Relaxed structures: Mg3P2

Biaxial strain was applied to Mg3P2 in the (001) plane. Positive strain is tensile. The atoms and the rest of the lattice relaxed, so that the only stress is the imposed one.

Mg3P2 (C2/m), relaxed in mBEEF (VASP):
{"group": "C2/m", "cell": {"a": 15.669, "b": 3.971, "c": 9.642, "beta": 100.69}, "sites": [["Mg", "2a", 0, 0, 0], ["Mg", "4i", 0.0298, 0, 0.6624], ["Mg", "4i", 0.1259, 0.5, 0.2816], ["Mg", "4i", 0.1757, 0.5, 0.9756], ["Mg", "4i", 0.2087, 0.5, 0.6169], ["P", "4i", 0.0329, 0.5, 0.8213], ["P", "4i", 0.133, 0, 0.4848], ["P", "4i", 0.1913, 0, 0.1437]]}

Mg3P2 (C2/m), -0.8% biaxial strain in the (001) plane, relaxed in HSE06 (VASP):
{"group": "C2/m", "cell": {"a": 15.587, "b": 3.955, "c": 9.705, "beta": 100.29}, "sites": [["Mg", "2a", 0, 0, 0], ["Mg", "4i", 0.0298, 0, 0.6612], ["Mg", "4i", 0.1267, 0.5, 0.2831], ["Mg", "4i", 0.1756, 0.5, 0.9756], ["Mg", "4i", 0.2059, 0.5, 0.6202], ["P", "4i", 0.0332, 0.5, 0.8211], ["P", "4i", 0.1331, 0, 0.4831], ["P", "4i", 0.1906, 0, 0.1442]]}

Mg3P2 (C2/m), -0.8% biaxial strain in the (001) plane, relaxed in PBEsol (VASP):
{"group": "C2/m", "cell": {"a": 15.507, "b": 3.958, "c": 9.69, "beta": 100.0}, "sites": [["Mg", "2a", 0, 0, 0], ["Mg", "4i", 0.0295, 0, 0.6605], ["Mg", "4i", 0.1277, 0.5, 0.2853], ["Mg", "4i", 0.1757, 0.5, 0.9753], ["Mg", "4i", 0.204, 0.5, 0.6233], ["P", "4i", 0.0332, 0.5, 0.8206], ["P", "4i", 0.1337, 0, 0.4822], ["P", "4i", 0.1891, 0, 0.1437]]}

Mg3P2 (C2/m), -0.8% biaxial strain in the (001) plane, relaxed in r2SCAN (VASP):
{"group": "C2/m", "cell": {"a": 15.581, "b": 3.957, "c": 9.71, "beta": 100.32}, "sites": [["Mg", "2a", 0, 0, 0], ["Mg", "4i", 0.0299, 0, 0.6612], ["Mg", "4i", 0.1265, 0.5, 0.2831], ["Mg", "4i", 0.1757, 0.5, 0.9755], ["Mg", "4i", 0.2065, 0.5, 0.62], ["P", "4i", 0.0333, 0.5, 0.8207], ["P", "4i", 0.1332, 0, 0.4835], ["P", "4i", 0.1905, 0, 0.1436]]}

Mg3P2 (C2/m), -0.8% biaxial strain in the (001) plane, relaxed in mBEEF (VASP):
{"group": "C2/m", "cell": {"a": 15.545, "b": 3.939, "c": 9.674, "beta": 100.41}, "sites": [["Mg", "2a", 0, 0, 0], ["Mg", "4i", 0.0299, 0, 0.662], ["Mg", "4i", 0.1261, 0.5, 0.2818], ["Mg", "4i", 0.1755, 0.5, 0.976], ["Mg", "4i", 0.2084, 0.5, 0.6174], ["P", "4i", 0.0332, 0.5, 0.8213], ["P", "4i", 0.1329, 0, 0.4839], ["P", "4i", 0.1914, 0, 0.1443]]}

Mg3P2 (C2/m), -1.6% biaxial strain in the (001) plane, relaxed in HSE06 (VASP):
{"group": "C2/m", "cell": {"a": 15.461, "b": 3.923, "c": 9.738, "beta": 99.99}, "sites": [["Mg", "2a", 0, 0, 0], ["Mg", "4i", 0.0298, 0, 0.6607], ["Mg", "4i", 0.1269, 0.5, 0.2834], ["Mg", "4i", 0.1753, 0.5, 0.976], ["Mg", "4i", 0.2055, 0.5, 0.6209], ["P", "4i", 0.0335, 0.5, 0.8209], ["P", "4i", 0.1331, 0, 0.4824], ["P", "4i", 0.1907, 0, 0.1447]]}

Mg3P2 (C2/m), -1.6% biaxial strain in the (001) plane, relaxed in PBEsol (VASP):
{"group": "C2/m", "cell": {"a": 15.382, "b": 3.926, "c": 9.724, "beta": 99.68}, "sites": [["Mg", "2a", 0, 0, 0], ["Mg", "4i", 0.0293, 0, 0.6597], ["Mg", "4i", 0.128, 0.5, 0.2859], ["Mg", "4i", 0.1754, 0.5, 0.9758], ["Mg", "4i", 0.2033, 0.5, 0.6244], ["P", "4i", 0.0335, 0.5, 0.8203], ["P", "4i", 0.1339, 0, 0.4816], ["P", "4i", 0.1891, 0, 0.1441]]}

Mg3P2 (C2/m), -1.6% biaxial strain in the (001) plane, relaxed in r2SCAN (VASP):
{"group": "C2/m", "cell": {"a": 15.455, "b": 3.925, "c": 9.742, "beta": 100.03}, "sites": [["Mg", "2a", 0, 0, 0], ["Mg", "4i", 0.0299, 0, 0.6607], ["Mg", "4i", 0.1267, 0.5, 0.2834], ["Mg", "4i", 0.1754, 0.5, 0.976], ["Mg", "4i", 0.206, 0.5, 0.6207], ["P", "4i", 0.0337, 0.5, 0.8205], ["P", "4i", 0.1332, 0, 0.4827], ["P", "4i", 0.1905, 0, 0.1441]]}

Mg3P2 (C2/m), -1.6% biaxial strain in the (001) plane, relaxed in mBEEF (VASP):
{"group": "C2/m", "cell": {"a": 15.42, "b": 3.907, "c": 9.706, "beta": 100.13}, "sites": [["Mg", "2a", 0, 0, 0], ["Mg", "4i", 0.03, 0, 0.6614], ["Mg", "4i", 0.1263, 0.5, 0.2821], ["Mg", "4i", 0.1753, 0.5, 0.9765], ["Mg", "4i", 0.208, 0.5, 0.618], ["P", "4i", 0.0335, 0.5, 0.8212], ["P", "4i", 0.1328, 0, 0.4831], ["P", "4i", 0.1915, 0, 0.1447]]}

Mg3P2 (C2/m), -2.4% biaxial strain in the (001) plane, relaxed in HSE06 (VASP):
{"group": "C2/m", "cell": {"a": 15.335, "b": 3.891, "c": 9.77, "beta": 99.69}, "sites": [["Mg", "2a", 0, 0, 0], ["Mg", "4i", 0.0298, 0, 0.66], ["Mg", "4i", 0.1272, 0.5, 0.2838], ["Mg", "4i", 0.1751, 0.5, 0.9765], ["Mg", "4i", 0.205, 0.5, 0.6216], ["P", "4i", 0.0339, 0.5, 0.8207], ["P", "4i", 0.1332, 0, 0.4816], ["P", "4i", 0.1907, 0, 0.1451]]}

Mg3P2 (C2/m), -2.4% biaxial strain in the (001) plane, relaxed in PBEsol (VASP):
{"group": "C2/m", "cell": {"a": 15.257, "b": 3.894, "c": 9.757, "beta": 99.35}, "sites": [["Mg", "2a", 0, 0, 0], ["Mg", "4i", 0.0291, 0, 0.6589], ["Mg", "4i", 0.1283, 0.5, 0.2864], ["Mg", "4i", 0.1751, 0.5, 0.9762], ["Mg", "4i", 0.2026, 0.5, 0.6256], ["P", "4i", 0.0339, 0.5, 0.8198], ["P", "4i", 0.1341, 0, 0.481], ["P", "4i", 0.1891, 0, 0.1445]]}

Mg3P2 (C2/m), -2.4% biaxial strain in the (001) plane, relaxed in r2SCAN (VASP):
{"group": "C2/m", "cell": {"a": 15.33, "b": 3.893, "c": 9.773, "beta": 99.73}, "sites": [["Mg", "2a", 0, 0, 0], ["Mg", "4i", 0.0298, 0, 0.66], ["Mg", "4i", 0.127, 0.5, 0.2838], ["Mg", "4i", 0.1752, 0.5, 0.9764], ["Mg", "4i", 0.2055, 0.5, 0.6214], ["P", "4i", 0.0341, 0.5, 0.8202], ["P", "4i", 0.1333, 0, 0.4819], ["P", "4i", 0.1906, 0, 0.1445]]}

Mg3P2 (C2/m), -2.4% biaxial strain in the (001) plane, relaxed in mBEEF (VASP):
{"group": "C2/m", "cell": {"a": 15.294, "b": 3.875, "c": 9.739, "beta": 99.84}, "sites": [["Mg", "2a", 0, 0, 0], ["Mg", "4i", 0.0301, 0, 0.6609], ["Mg", "4i", 0.1265, 0.5, 0.2824], ["Mg", "4i", 0.1751, 0.5, 0.9771], ["Mg", "4i", 0.2076, 0.5, 0.6186], ["P", "4i", 0.0339, 0.5, 0.821], ["P", "4i", 0.1328, 0, 0.4821], ["P", "4i", 0.1915, 0, 0.1452]]}

Mg3P2 (C2/m), -2.4% biaxial strain in the (001) plane, other dimensions held, relaxed in HSE06 (VASP):
{"group": "C2/m", "cell": {"a": 15.335, "b": 3.891, "c": 9.665, "beta": 100.33}, "sites": [["Mg", "2a", 0, 0, 0], ["Mg", "4i", 0.0296, 0, 0.6599], ["Mg", "4i", 0.1278, 0.5, 0.2852], ["Mg", "4i", 0.1756, 0.5, 0.9757], ["Mg", "4i", 0.204, 0.5, 0.6233], ["P", "4i", 0.0334, 0.5, 0.8204], ["P", "4i", 0.1335, 0, 0.4826], ["P", "4i", 0.1899, 0, 0.1442]]}

Mg3P2 (C2/m), -2.4% biaxial strain in the (001) plane, other dimensions held, relaxed in PBEsol (VASP):
{"group": "C2/m", "cell": {"a": 15.257, "b": 3.894, "c": 9.649, "beta": 100.07}, "sites": [["Mg", "2a", 0, 0, 0], ["Mg", "4i", 0.0288, 0, 0.6588], ["Mg", "4i", 0.1293, 0.5, 0.2882], ["Mg", "4i", 0.1757, 0.5, 0.9755], ["Mg", "4i", 0.2011, 0.5, 0.628], ["P", "4i", 0.0333, 0.5, 0.8196], ["P", "4i", 0.1345, 0, 0.4823], ["P", "4i", 0.1882, 0, 0.1436]]}

Mg3P2 (C2/m), -2.4% biaxial strain in the (001) plane, other dimensions held, relaxed in r2SCAN (VASP):
{"group": "C2/m", "cell": {"a": 15.33, "b": 3.893, "c": 9.672, "beta": 100.37}, "sites": [["Mg", "2a", 0, 0, 0], ["Mg", "4i", 0.0297, 0, 0.66], ["Mg", "4i", 0.1276, 0.5, 0.2851], ["Mg", "4i", 0.1757, 0.5, 0.9757], ["Mg", "4i", 0.2046, 0.5, 0.623], ["P", "4i", 0.0336, 0.5, 0.82], ["P", "4i", 0.1335, 0, 0.4829], ["P", "4i", 0.1898, 0, 0.1437]]}

Mg3P2 (C2/m), -2.4% biaxial strain in the (001) plane, other dimensions held, relaxed in mBEEF (VASP):
{"group": "C2/m", "cell": {"a": 15.295, "b": 3.875, "c": 9.635, "beta": 100.44}, "sites": [["Mg", "2a", 0, 0, 0], ["Mg", "4i", 0.0299, 0, 0.6609], ["Mg", "4i", 0.127, 0.5, 0.2837], ["Mg", "4i", 0.1756, 0.5, 0.9762], ["Mg", "4i", 0.2068, 0.5, 0.62], ["P", "4i", 0.0335, 0.5, 0.8208], ["P", "4i", 0.133, 0, 0.4831], ["P", "4i", 0.1907, 0, 0.1444]]}
